Computed properties of Y2Sb (I4/mmm)

The starting structure is a calculated one from the Open Quantum Materials Database.

We optimised the atoms and lattice with plane-wave r2SCAN in our DFT code, keeping the symmetry. We then ran the hybrid HSE06 (our DFT code) and the hybrid HISS+SOC (our DFT code) on the result. For comparison we relaxed it with PBEsol (our DFT code).

Computing times, on virtual CPUs of a shared AMD EPYC server
Method | k-points | One run
r2SCAN (our DFT code) | 8×8×8 | 47 s on 1 CPU
r2SCAN (VASP) | 8×8×8 | not given
PBEsol (our DFT code) | 8×8×8 | 31 s on 1 CPU
r2SCAN+D3(BJ)-ATM+SOC (our DFT code) | 8×8×8 | 65 s on 2 CPUs
HSE06 (our DFT code) | 8×8×8 | 95 s on 8 CPUs
HISS+SOC (our DFT code) | 8×8×8 | 3.2 min on 16 CPUs
One run is the wall time to compute the 6-atom cell from scratch, at fixed geometry with those k-points, plus any analysis of its bands, orbitals and charges, which differs between methods.

HSE06 tends to make a metal's bands too wide and its moments too large, so a GGA is often nearer to measurement. HISS+SOC tends to make a metal's bands too wide and its moments too large, so a GGA is often nearer to measurement. HISS is a doubly range-separated hybrid on PBE, with exact exchange only at middle range. The density of states is a broadened average over interpolated bands, and can be 20% or more from the value at the Fermi level itself.

data_Y2Sb
_symmetry_space_group_name_H-M 'I4/mmm'
_symmetry_Int_Tables_number 139
_cell_length_a 4.446
_cell_length_b 4.446
_cell_length_c 17.026
_cell_angle_alpha 90
_cell_angle_beta 90
_cell_angle_gamma 90
loop_
_atom_site_label
_atom_site_fract_x
_atom_site_fract_y
_atom_site_fract_z
Y1 0 0.5 0
Y2 0 0 0.1777
Sb1 0 0 0.3612

Property | Method and value
Formation energy (eV/atom) | r2SCAN gives −0.959, PBEsol gives −0.880
Volume per atom (Å³) | r2SCAN gives 28.05, PBEsol gives 26.83
Bulk modulus (GPa) | PBEsol gives 68
Density of states at E_F (states/eV per atom) | r2SCAN gives 1.12, HSE06 gives 0.95, PBEsol gives 1.12, HISS+SOC gives 0.82
Shear modulus (GPa) | PBEsol gives 40
Debye temperature from elasticity (K) | PBEsol gives 282
Highest phonon at Γ (cm⁻¹) | PBEsol gives 178

It has no band gap in r2SCAN, and the states at the Fermi level are mainly Y d. It has none in HSE06 or HISS+SOC either. The machine-learned potential SevenNet-0 disagrees on the shear modulus, giving 21 GPa.

At 0 K, PBEsol finds no imaginary vibration at the zone centre.